Relaxed structures: MoNi2

In MoNi2, every Mo atom was replaced by Cr or W. Each began in the structure of MoNi2, and the atoms and the lattice relaxed within its symmetry.

MoNi2 (Immm), relaxed in OFR2 (VASP):
{"group": "Immm", "cell": {"a": 2.591, "b": 3.621, "c": 7.621}, "sites": [["Mo", "2a", 0, 0, 0], ["Ni", "4i", 0, 0, 0.3306]]}

MoNi2 (Immm), relaxed in HISS (our DFT code):
{"group": "Immm", "cell": {"a": 2.584, "b": 3.594, "c": 7.573}, "sites": [["Mo", "2a", 0, 0, 0], ["Ni", "4i", 0, 0, 0.3305]]}

CrNi2 (Immm), relaxed in r2SCAN+rVV10 (our DFT code):
{"group": "Immm", "cell": {"a": 2.439, "b": 3.53, "c": 7.306}, "sites": [["Cr", "2a", 0, 0, 0], ["Ni", "4i", 0, 0, 0.3335]]}

CrNi2 (Immm), relaxed in OFR2 (VASP):
{"group": "Immm", "cell": {"a": 2.435, "b": 3.525, "c": 7.306}, "sites": [["Cr", "2a", 0, 0, 0], ["Ni", "4i", 0, 0, 0.3337]]}

CrNi2 (Immm), relaxed in HSE06 (our DFT code):
{"group": "Immm", "cell": {"a": 2.44, "b": 3.527, "c": 7.291}, "sites": [["Cr", "2a", 0, 0, 0], ["Ni", "4i", 0, 0, 0.3336]]}

CrNi2 (Immm), relaxed in HISS (our DFT code):
{"group": "Immm", "cell": {"a": 2.432, "b": 3.495, "c": 7.274}, "sites": [["Cr", "2a", 0, 0, 0], ["Ni", "4i", 0, 0, 0.3337]]}

WNi2 (Immm), relaxed in OFR2 (VASP):
{"group": "Immm", "cell": {"a": 2.629, "b": 3.596, "c": 7.638}, "sites": [["Ni", "4i", 0, 0, 0.3308], ["W", "2a", 0, 0, 0]]}

WNi2 (Immm), relaxed in HSE06 (our DFT code):
{"group": "Immm", "cell": {"a": 2.641, "b": 3.579, "c": 7.627}, "sites": [["Ni", "4i", 0, 0, 0.3307], ["W", "2a", 0, 0, 0]]}

WNi2 (Immm), relaxed in HISS (our DFT code):
{"group": "Immm", "cell": {"a": 2.637, "b": 3.554, "c": 7.59}, "sites": [["Ni", "4i", 0, 0, 0.3305], ["W", "2a", 0, 0, 0]]}

CrNi2 (Immm), held on the lattice of MoNi2, relaxed in r2SCAN+rVV10 (our DFT code):
{"group": "Immm", "cell": {"a": 2.589, "b": 3.624, "c": 7.617}, "sites": [["Cr", "2a", 0, 0, 0], ["Ni", "4i", 0, 0, 0.3345]]}

CrNi2 (Immm), held on the lattice of MoNi2, relaxed in OFR2 (VASP):
{"group": "Immm", "cell": {"a": 2.591, "b": 3.622, "c": 7.621}, "sites": [["Cr", "2a", 0, 0, 0], ["Ni", "4i", 0, 0, 0.3348]]}

CrNi2 (Immm), held on the lattice of MoNi2, relaxed in HSE06 (our DFT code):
{"group": "Immm", "cell": {"a": 2.597, "b": 3.605, "c": 7.614}, "sites": [["Cr", "2a", 0, 0, 0], ["Ni", "4i", 0, 0, 0.3348]]}

CrNi2 (Immm), held on the lattice of MoNi2, relaxed in HISS (our DFT code):
{"group": "Immm", "cell": {"a": 2.584, "b": 3.594, "c": 7.573}, "sites": [["Cr", "2a", 0, 0, 0], ["Ni", "4i", 0, 0, 0.3343]]}
